Mg2YLu3 (C2)

Mg2YLu3 was built from MgY2 (R32) by replacing 75% of the Y by Lu in an ordered pattern.

The geometry is from PBEsol (VASP, 450 eV cutoff) under symmetry constraints. Values from the machine-learned potential PET-MAD-S 1.6 follow a separate relaxation.

Computing times, on virtual CPUs of a shared server
Method | k-points | One run
PBEsol (VASP) | 8×8×8 | 4.7 min on 2 CPUs
r2SCAN+rVV10 (VASP) | 8×8×8 | 7.1 min on 6 CPUs
PET-MAD-S 1.6 | n/a | under 1 s on 1 CPU
One run is the wall time to compute the 6-atom cell from scratch, at fixed geometry with those k-points, plus any analysis of its bands, orbitals and charges, which differs between methods.

The density of states is a broadened average over interpolated bands, and can be 20% or more from the value at the Fermi level itself. The k-mesh alone can make changes of about 3% in the density of states, so its trend here is hardly resolved.

The crystal is monoclinic (C2). Its primitive cell in extended XYZ format, in Å:
6
Lattice="2.8873 1.6766 5.5001 -2.8873 1.6766 5.5001 0 -3.3725 5.506" pbc="T T T"
Mg 0.012 -0.016 2.753
Mg 0.012 -0.003 13.753
Lu 0.947 1.688 10.982
Lu 0.947 -1.707 5.524
Lu -0.016 -0.01 8.253
Y 0.986 1.677 5.5

At 0 K, PET-MAD-S 1.6 finds almost no stiffness against one strain. In PBEsol it is unstable against its elements.

Method | Formation energy (eV/atom) | Volume per atom (Å³) | Density of states within 0.4 eV of E_F (states/eV per atom)
PBEsol | 0.065 | 26.74 | 1.26
PET-MAD-S 1.6 | 0.051 | 27.38 | n/a

It has no band gap in PBEsol, and the states at the Fermi level are mainly Lu d and Lu p.